Sc3PdO (I4/mcm)

The starting structure is a calculated one, made by putting other elements into a structure from the Materials Project or the Crystallography Open Database and relaxing it with the learned potential PET-OMat.

The geometry is from r2SCAN (our DFT code, 500 eV cutoff) under symmetry constraints. Single-point runs followed with the hybrid HSE06 (our DFT code). Values from PBEsol (our DFT code) and the machine-learned potential SevenNet-l3i5 follow a separate relaxation.

Computing times, on virtual CPUs of a shared AMD EPYC server
Method | k-points | One run
r2SCAN (our DFT code) | 7×7×7 | 55 s on 1 CPU
r2SCAN (VASP) | 7×7×7 | not given
PBEsol (our DFT code) | 7×7×7 | 36 s on 1 CPU
r2SCAN (our DFT code, second run) | 7×7×7 | 36 s on 1 CPU
HSE06 (our DFT code) | 7×7×7 | 49 s on 8 CPUs
HISS (our DFT code) | 7×7×7 | 59 s on 8 CPUs
SevenNet-l3i5 | n/a | under 1 s on 1 CPU
One run is the wall time to compute the 10-atom cell from scratch, at fixed geometry with those k-points, plus any analysis of its bands, orbitals and charges, which differs between methods.

HSE06 tends to make a metal's bands too wide and its moments too large, so a GGA is often nearer to measurement. The density of states is a broadened average over interpolated bands, and can be 20% or more from the value at the Fermi level itself.

Tetragonal, I4/mcm (No. 140), with a = 6.090 Å, c = 8.829 Å
O 4c (0, 0, 0)
Sc 4a (0, 0, 1/4), 8h (0.310, 0.190, 0)
Pd 4b (0, 1/2, 1/4)

Property | r2SCAN | HSE06 | PBEsol | SevenNet-l3i5
Formation energy (eV/atom) | −1.736 | n/a | −1.663 | −1.637
Volume per atom (Å³) | 16.37 | n/a | 15.93 | 16.68
Bulk modulus (GPa) | n/a | n/a | n/a | 90
Density of states at E_F (states/eV per atom) | 0.83 | 0.58 | 0.90 | n/a
Highest phonon at Γ (cm⁻¹) | n/a | n/a | 429 | 350

It has no band gap in r2SCAN, and the states at the Fermi level are mainly Sc d. It has none in HSE06 or HISS either.

At 0 K, PBEsol finds it unstable, with imaginary vibration at the zone centre (down to 50i cm⁻¹).